Computed properties of Nb3AlN4 (P-6m2)

This crystal was built from Nb3VN4 (P-6m2; itself made from NbN by substitution) by replacing V by Al.

We optimised the atoms and lattice with plane-wave PBE in Quantum ESPRESSO, keeping the symmetry. For comparison we relaxed it with the machine-learned potential PET-OMat-S.

Computing times, on virtual CPUs of a shared server
Method | k-points | One run
PBE (Quantum ESPRESSO) | 14×14×3 | 62 s on 4 CPUs
r2SCAN (VASP) | 14×14×3 | not given
PET-OMat-S | n/a | under 1 s on 1 CPU
One run is the wall time to compute the 8-atom cell from scratch, at fixed geometry with those k-points, plus any analysis of its bands, orbitals and charges, which differs between methods.

A machine-learned potential finds that this structure, once disturbed, distorts and gains at least 141 meV per atom. The density of states is a broadened average over interpolated bands, and can be 20% or more from the value at the Fermi level itself.

The crystal is hexagonal, P-6m2 (No. 187), with a = 2.943 Å, c = 11.216 Å. Its sites are N 2h (1/3, 2/3, 0.3858), 2h (1/3, 2/3, 0.1285); Al 1f (2/3, 1/3, 1/2); Nb 2i (2/3, 1/3, 0.2574), 1e (2/3, 1/3, 0).

Method | Formation energy (eV/atom) | Volume per atom (Å³) | Density of states at E_F (states/eV per atom)
PBE | −1.010 | 10.51 | 0.04
PET-OMat-S | −1.033 | 10.64 | n/a

It has no band gap in PBE, and the states at the Fermi level are mainly Nb d.

At 0 K, PET-OMat-S finds it unstable against strain.